Relaxed structures: WSSe

In WSSe, every W atom was replaced by Nb or Sn. Each began in the structure of WSSe, and the atoms and the lattice relaxed within its symmetry.

WSSe (R3m), relaxed in rVV10 (our DFT code):
{"group": "R3m", "cell": {"a": 3.284, "c": 38.432}, "sites": [["S", "3a", 0, 0, 0.2888], ["S", "3a", 0, 0, 0.8772], ["Se", "3a", 0, 0, 0.3741], ["Se", "3a", 0, 0, 0.7919], ["W", "3a", 0, 0, 0.5036], ["W", "3a", 0, 0, 0.9958]]}

WSSe (R3m), relaxed in r2SCAN+D3(BJ) (VASP):
{"group": "R3m", "cell": {"a": 3.235, "c": 38.199}, "sites": [["S", "3a", 0, 0, 0.1233], ["S", "3a", 0, 0, 0.7107], ["Se", "3a", 0, 0, 0.2078], ["Se", "3a", 0, 0, 0.6263], ["W", "3a", 0, 0, 0.004], ["W", "3a", 0, 0, 0.4966]]}

WSSe (R3m), relaxed in SCAN+rVV10 (VASP):
{"group": "R3m", "cell": {"a": 3.225, "c": 38.551}, "sites": [["S", "3a", 0, 0, 0.2894], ["S", "3a", 0, 0, 0.8766], ["Se", "3a", 0, 0, 0.3729], ["Se", "3a", 0, 0, 0.7931], ["W", "3a", 0, 0, 0.5037], ["W", "3a", 0, 0, 0.9956]]}

WSSe (R3m), relaxed in HSE06+D3(BJ) (our DFT code):
{"group": "R3m", "cell": {"a": 3.181, "c": 36.602}, "sites": [["S", "3a", 0, 0, 0.2877], ["S", "3a", 0, 0, 0.8783], ["Se", "3a", 0, 0, 0.3758], ["Se", "3a", 0, 0, 0.7901], ["W", "3a", 0, 0, 0.5032], ["W", "3a", 0, 0, 0.9962]]}

WSSe (R3m), relaxed in optB88-vdW (CP2K):
{"group": "R3m", "cell": {"a": 3.266, "c": 38.627}, "sites": [["S", "3a", 0, 0, 0.1229], ["S", "3a", 0, 0, 0.7111], ["Se", "3a", 0, 0, 0.2073], ["Se", "3a", 0, 0, 0.6268], ["W", "3a", 0, 0, 0.0047], ["W", "3a", 0, 0, 0.496]]}

NbSSe (R3m), relaxed in rVV10 (our DFT code):
{"group": "R3m", "cell": {"a": 3.441, "c": 37.685}, "sites": [["Nb", "3a", 0, 0, 0.0047], ["Nb", "3a", 0, 0, 0.4959], ["S", "3a", 0, 0, 0.1224], ["S", "3a", 0, 0, 0.7116], ["Se", "3a", 0, 0, 0.209], ["Se", "3a", 0, 0, 0.625]]}

NbSSe (R3m), relaxed in r2SCAN+D3(BJ) (VASP):
{"group": "R3m", "cell": {"a": 3.394, "c": 37.343}, "sites": [["Nb", "3a", 0, 0, 0.0045], ["Nb", "3a", 0, 0, 0.4961], ["S", "3a", 0, 0, 0.1227], ["S", "3a", 0, 0, 0.7114], ["Se", "3a", 0, 0, 0.2086], ["Se", "3a", 0, 0, 0.6254]]}

NbSSe (R3m), relaxed in SCAN+rVV10 (VASP):
{"group": "R3m", "cell": {"a": 3.395, "c": 37.769}, "sites": [["Nb", "3a", 0, 0, 0.5039], ["Nb", "3a", 0, 0, 0.9955], ["S", "3a", 0, 0, 0.2891], ["S", "3a", 0, 0, 0.8769], ["Se", "3a", 0, 0, 0.3741], ["Se", "3a", 0, 0, 0.7919]]}

NbSSe (R3m), relaxed in HSE06+D3(BJ) (our DFT code):
{"group": "R3m", "cell": {"a": 3.334, "c": 35.916}, "sites": [["Nb", "3a", 0, 0, 0.5036], ["Nb", "3a", 0, 0, 0.9959], ["S", "3a", 0, 0, 0.2873], ["S", "3a", 0, 0, 0.8786], ["Se", "3a", 0, 0, 0.3766], ["Se", "3a", 0, 0, 0.7893]]}

NbSSe (R3m), relaxed in optB88-vdW (CP2K):
{"group": "R3m", "cell": {"a": 3.421, "c": 37.769}, "sites": [["Nb", "3a", 0, 0, 0.5046], ["Nb", "3a", 0, 0, 0.9948], ["S", "3a", 0, 0, 0.2882], ["S", "3a", 0, 0, 0.8777], ["Se", "3a", 0, 0, 0.3741], ["Se", "3a", 0, 0, 0.7918]]}

SnSSe (R3m), unstable to distortion according to a learned potential, relaxed in rVV10 (our DFT code):
{"group": "R3m", "cell": {"a": 3.844, "c": 34.454}, "sites": [["S", "3a", 0, 0, 0.1198], ["S", "3a", 0, 0, 0.7139], ["Se", "3a", 0, 0, 0.2195], ["Se", "3a", 0, 0, 0.6157], ["Sn", "3a", 0, 0, 0.0017], ["Sn", "3a", 0, 0, 0.498]]}

SnSSe (R3m), unstable to distortion according to a learned potential, relaxed in r2SCAN+D3(BJ) (VASP) (doubtful: it relaxed to a cell whose proportions differ from the given one's by over 8%):
{"group": "R3m", "cell": {"a": 3.671, "c": 36.732}, "sites": [["S", "3a", 0, 0, 0.1208], ["S", "3a", 0, 0, 0.7133], ["Se", "3a", 0, 0, 0.2107], ["Se", "3a", 0, 0, 0.6233], ["Sn", "3a", 0, 0, 0.0038], ["Sn", "3a", 0, 0, 0.4969]]}

SnSSe (R3m), unstable to distortion according to a learned potential, relaxed in SCAN+rVV10 (VASP) (doubtful: it relaxed to a cell whose proportions differ from the given one's by over 8%):
{"group": "R3m", "cell": {"a": 3.679, "c": 36.678}, "sites": [["S", "3a", 0, 0, 0.1207], ["S", "3a", 0, 0, 0.7133], ["Se", "3a", 0, 0, 0.2109], ["Se", "3a", 0, 0, 0.6232], ["Sn", "3a", 0, 0, 0.0038], ["Sn", "3a", 0, 0, 0.4969]]}

SnSSe (R3m), unstable to distortion according to a learned potential, relaxed in HSE06+D3(BJ) (our DFT code) (doubtful: it relaxed to a cell whose proportions differ from the given one's by over 8%):
{"group": "R3m", "cell": {"a": 3.625, "c": 35.596}, "sites": [["S", "3a", 0, 0, 0.2862], ["S", "3a", 0, 0, 0.8798], ["Se", "3a", 0, 0, 0.3782], ["Se", "3a", 0, 0, 0.7878], ["Sn", "3a", 0, 0, 0.5028], ["Sn", "3a", 0, 0, 0.9966]]}

SnSSe (R3m), unstable to distortion according to a learned potential, relaxed in optB88-vdW (CP2K):
{"group": "R3m", "cell": {"a": 3.86, "c": 34.293}, "sites": [["S", "3a", 0, 0, 0.2855], ["S", "3a", 0, 0, 0.8807], ["Se", "3a", 0, 0, 0.3844], ["Se", "3a", 0, 0, 0.7804], ["Sn", "3a", 0, 0, 0.5022], ["Sn", "3a", 0, 0, 0.9982]]}

SnSSe (R3m), held on the lattice of WSSe, relaxed in rVV10 (our DFT code) (doubtful: a control may not isolate what it is meant to, or may not be quite as described):
{"group": "R3m", "cell": {"a": 3.284, "c": 38.432}, "sites": [["S", "3a", 0, 0, 0.1157], ["S", "3a", 0, 0, 0.7184], ["Se", "3a", 0, 0, 0.2249], ["Se", "3a", 0, 0, 0.609], ["Sn", "3a", 0, 0, 0.0081], ["Sn", "3a", 0, 0, 0.4926]]}

SnSSe (R3m), held on the lattice of WSSe, relaxed in r2SCAN+D3(BJ) (VASP) (doubtful: a control may not isolate what it is meant to, or may not be quite as described):
{"group": "R3m", "cell": {"a": 3.235, "c": 38.203}, "sites": [["S", "3a", 0, 0, 0.2836], ["S", "3a", 0, 0, 0.8814], ["Se", "3a", 0, 0, 0.3919], ["Se", "3a", 0, 0, 0.776], ["Sn", "3a", 0, 0, 0.5052], ["Sn", "3a", 0, 0, 0.9932]]}

SnSSe (R3m), held on the lattice of WSSe, relaxed in SCAN+rVV10 (VASP) (doubtful: a control may not isolate what it is meant to, or may not be quite as described):
{"group": "R3m", "cell": {"a": 3.225, "c": 38.543}, "sites": [["S", "3a", 0, 0, 0.1173], ["S", "3a", 0, 0, 0.7169], ["Se", "3a", 0, 0, 0.2256], ["Se", "3a", 0, 0, 0.608], ["Sn", "3a", 0, 0, 0.0075], ["Sn", "3a", 0, 0, 0.4933]]}

SnSSe (R3m), held on the lattice of WSSe, relaxed in HSE06+D3(BJ) (our DFT code) (doubtful: a control may not isolate what it is meant to, or may not be quite as described):
{"group": "R3m", "cell": {"a": 3.181, "c": 36.591}, "sites": [["S", "3a", 0, 0, 0.1161], ["S", "3a", 0, 0, 0.7186], ["Se", "3a", 0, 0, 0.2233], ["Se", "3a", 0, 0, 0.6096], ["Sn", "3a", 0, 0, 0.0067], ["Sn", "3a", 0, 0, 0.4945]]}

SnSSe (R3m), held on the lattice of WSSe, relaxed in optB88-vdW (CP2K) (doubtful: a control may not isolate what it is meant to, or may not be quite as described):
{"group": "R3m", "cell": {"a": 3.266, "c": 38.626}, "sites": [["S", "3a", 0, 0, 0.1147], ["S", "3a", 0, 0, 0.7191], ["Se", "3a", 0, 0, 0.2257], ["Se", "3a", 0, 0, 0.6089], ["Sn", "3a", 0, 0, 0.0088], ["Sn", "3a", 0, 0, 0.4915]]}
